W3CrO12 (Cm)

This crystal was derived from W3MoO12 (Cm; itself made from WO3 by substitution) by replacing Mo by Cr.

Method
Structure relaxed by r2SCAN in the program VASP. Also run on that structure: the hybrid HSE06 (VASP). Relaxed separately: PBEsol (VASP) and the machine-learned potential PET-OMAD-S.

Computing times, on virtual CPUs of a shared Intel Xeon server
Method | k-points | One run
r2SCAN (VASP) | 4×4×8 | not given
r2SCAN (GPAW) | 4×4×8 | 15 min on 8 CPUs
PBEsol (VASP) | 4×4×8 | not given
rSCAN (Quantum ESPRESSO) | 4×4×8 | not given
HSE06 (VASP) | 3×3×5 | not given
PET-OMAD-S | n/a | under 1 s on 1 CPU
One run is the wall time to compute the 16-atom cell from scratch, at fixed geometry with those k-points, plus any analysis of its bands, orbitals and charges, which differs between methods.

The properties listed below are for a state with no moment on Cr. Spin-orbit coupling is left out of the properties listed below, though the crystal holds W.

Structure
The crystal is monoclinic, Cm (No. 8), with a = 10.668 Å, b = 10.707 Å, c = 3.845 Å, β = 90.4°. Its sites are O 2a (0.2439, 0, 0.514), 4b (0.4981, 0.2467, 0.509), 2a (0.7565, 0, 0.513), 4b (0.3703, 0.3791, 0.002), 4b (0.1286, 0.3821, 0.006), 4b (0.3703, 0.1242, 0.020), 4b (0.1185, 0.1263, 0.020); Cr 2a (0.7782, 0, 0.926); W 2a (0.2350, 0, 0.978), 4b (0.0075, 0.2715, 0.978). Cr has 3 O at 1.60 to 1.65 Å; W has 6 O at 1.75 to 2.18 Å.

Stability
At 0 K, PET-OMAD-S finds it unstable, with imaginary vibration at the zone centre (down to 59i cm⁻¹).

Properties
Property | Method and value
Band gap (eV) | r2SCAN gives 1.42, HSE06 gives 2.28, PBEsol gives 1.16
Formation energy (eV/atom) | r2SCAN gives −2.064, PBEsol gives −2.029
Volume per atom (Å³) | r2SCAN gives 13.72, PBEsol gives 13.62, PET-OMAD-S gives 13.60
Harmonic-mean electron mass (m_e) | PBEsol gives 0.600

In r2SCAN the gap is nearly direct; the valence edge is mainly O p; the conduction edge is mainly Cr d and W d.